Crystal record: YNi2B2Si (I4/mmm)

YNi2B2Si was built from YNi2B2C (I4/mmm) by replacing C by Si.

How was it computed?
PBEsol: plane-wave DFT (VASP), gave the structure

Computing times, on virtual CPUs of a shared server
Method | k-points | One run
PBEsol (VASP) | 12×12×12 | not given
rSCAN (GPAW) | 12×12×12 | 12 min on 4 CPUs
One run is the wall time to compute the 6-atom cell from scratch, at fixed geometry with those k-points, plus any analysis of its bands, orbitals and charges, which differs between methods.

A machine-learned potential finds that this structure, once disturbed, distorts and gains at least 243 meV per atom. The properties listed below are for a state with no moment on Ni. The plasma energy is the unscreened one, from the bands' slopes on the Fermi surface, which was sampled on a fine grid of its own, and not on the k-mesh. It is not the plasmon's energy, which is shifted by transitions between bands. Among metals that have been measured, Drude fits to optical data mostly come within 10% of such values for simple and noble metals. They are up to about 40% lower for transition metals and their compounds, and lower still for strongly correlated ones. The mean over directions is a root mean square. The product ρλ of resistivity and mean free path follows from the Fermi surface alone, which was sampled on a fine grid of its own, and not on the k-mesh. It assumes one mean free path λ for all electrons, and gives neither ρ nor λ by itself. The smaller it is, the less resistivity a thin film's or wire's surfaces add. As a guide to real films it is rough: among metals that have been measured, fits to resistivity against thickness match it for some, and are larger for most, at times tenfold. The mean over directions is a harmonic one.

What does the calculation predict?
Property | PBEsol
Formation energy (eV/atom) | −0.209
Volume per atom (Å³) | 12.61
Drude plasma energy (mean over directions), in eV | 4.74
Resistivity times mean free path, ρλ (mean over directions), in 10⁻¹⁶ Ω m² | 12.8

It has no band gap in PBEsol.

Where are the atoms?
data_YNi2B2Si
_symmetry_space_group_name_H-M 'I4/mmm'
_symmetry_Int_Tables_number 139
_cell_length_a 3.904
_cell_length_b 3.904
_cell_length_c 9.929
_cell_angle_alpha 90
_cell_angle_beta 90
_cell_angle_gamma 90
loop_
_atom_site_label
_atom_site_fract_x
_atom_site_fract_y
_atom_site_fract_z
B1 0 0 0.1996
Si1 0 0 0
Ni1 0 0.5 0.25
Y1 0 0 0.5